Cubic BeTiIrAl from first principles

BeTiIrAl was built from MgTiIrAl (F-43m) by replacing Mg by Be.

VASP relaxed the cell in HSE06, with PBE PAW potentials (Be, Al, Ti_sv, Ir), a 450 eV cutoff, Gaussian smearing of 0.02 eV, 25% exact exchange screened at 0.2 1/Å, and energies, forces and stresses corrected to twice the k-points along each axis by r2SCAN's change. That geometry also served for mBJ+SOC (VASP). A copy was also relaxed with r2SCAN (VASP).

Computing times, on virtual CPUs of a shared AMD EPYC server
Method | k-points | One run
HSE06 (VASP) | 4×4×4 | not given
r2SCAN (VASP) | 8×8×8 | not given
mBJ+SOC (VASP) | 8×8×8 | not given
B1WC (VASP) | 4×4×4 | not given
PBEsol+DMFT (w2dynamics) | 18×18×18 | 6.7 min on 8 CPUs
One run is the wall time to compute the 4-atom cell from scratch, at fixed geometry with those k-points, plus any analysis of its bands, orbitals and charges, which differs between methods. Semilocal runs correct the energies, forces and stresses of HSE06 (VASP) and B1WC (VASP) for a coarse k-mesh, and a single run's time leaves them out. DMFT's k-points and times are for primitive cells, which can have fewer atoms, and one run covers its bands and all the iterations of its loop.

The HSE06 k-mesh is coarse, which can put its gap about 0.05 eV off.

The crystal is cubic (F-43m). Its primitive cell in POSCAR format:
BeTiIrAl
1.0
0 2.973 2.973
2.973 0 2.973
2.973 2.973 0
Be Al Ti Ir
1 1 1 1
Direct
0 0 0
0.25 0.25 0.25
0.75 0.75 0.75
0.5 0.5 0.5

Property | Method and value
Band gap (eV) | HSE06 gives 1.27, r2SCAN gives 0.89, mBJ+SOC gives 0.76
Formation energy (eV/atom) | HSE06 gives −0.816, r2SCAN gives −0.761
Volume per atom (Å³) | HSE06 gives 13.14, r2SCAN gives 13.29
Bulk modulus (GPa) | HSE06 gives 197, r2SCAN gives 191
Harmonic-mean electron mass (m_e) | HSE06 gives 2.561, r2SCAN gives 2.525
Harmonic-mean hole mass (m_e) | HSE06 gives 0.52, r2SCAN gives 0.58, mBJ+SOC gives 0.69

In HSE06 the gap is indirect; the valence edge is mainly Ti d and Ir d. All-electron PBEsol in the program Elk disagrees on the harmonic-mean electron mass, giving 1.151 m_e. PBEsol in the program GPAW disagrees on the harmonic-mean electron mass, giving 1.155 m_e. Dynamical mean-field theory (PBEsol+DMFT in w2dynamics; U = 3.7 eV and J = 0.57 eV on Ti d) describes the paramagnet at 600 K. Such results depend on U and J, and a gap is typically 0.6 eV off. The paramagnet is an insulator, whose states are 51% Ti d just below the gap and 63% just above. It has a gap of about 0.8 eV and no large unscreened d moment.

At 0 K, PBEsol in the program GPAW finds no imaginary vibration at the zone centre.